Computed properties of KCuHgI4 (P222)

KCuHgI4 was derived from AgCuHgI4 (P222; itself made from Cu2HgI4 by substitution) by replacing Ag by K.

How was it computed?
The geometry is from PBE (GPAW, 550 eV cutoff) under symmetry constraints. Single-point runs followed with the hybrid HSEsol (VASP) and optB88-vdW+U (VASP; U = 7 eV on Cu d).

Computing times, on virtual CPUs of a shared server
Method | k-points | One run
PBE (GPAW) | 4×4×4 | 3.4 min on 2 CPUs
optB88-vdW+U (VASP) | 4×4×4 | not given
HSEsol (VASP) | 2×2×2 | not given
One run is the wall time to compute the 7-atom cell from scratch, at fixed geometry with those k-points, plus any analysis of its bands, orbitals and charges, which differs between methods.

The cell's proportions changed by 27% as it relaxed. A machine-learned potential finds that this structure, once disturbed, distorts and gains at least 18 meV per atom. Spin-orbit coupling is left out of the properties listed below, though the crystal holds Hg and I. The formation energy's elemental references include the I2 molecule.

What does the calculation predict?
Property | Method and value
Band gap (eV) | PBE gives 0.97, HSEsol gives 2.04, optB88-vdW+U gives 1.31
Formation energy (eV/atom) | PBE gives −0.708
Volume per atom (Å³) | PBE gives 48.02
Harmonic-mean electron mass (m_e) | PBE gives 0.390, optB88-vdW+U gives 0.358
Highest TO phonon at Γ (cm⁻¹) | PBE gives 125

In PBE the gap is nearly direct; the valence edge is mainly Cu d and I p; the conduction edge is mainly Hg s and I p. Local-orbital PBEsol in the program SIESTA has no result, as its relaxation didn't settle in 14 steps. mBJ in the program VASP has no result, as it failed a test of convergence.

What is known of its stability?
At 0 K, PBE finds almost no stiffness against one strain.

Where are the atoms?
{"space_group": "P222 (No. 16)", "abc_angstrom": [6.371, 6.416, 8.224], "angles": [90, 90, 90], "sites": [["Cu", "1e", 0.5, 0.5, 0], ["K", "1f", 0.5, 0, 0.5], ["I", "4u", 0.255, 0.2778, 0.1942], ["Hg", "1a", 0, 0, 0]]}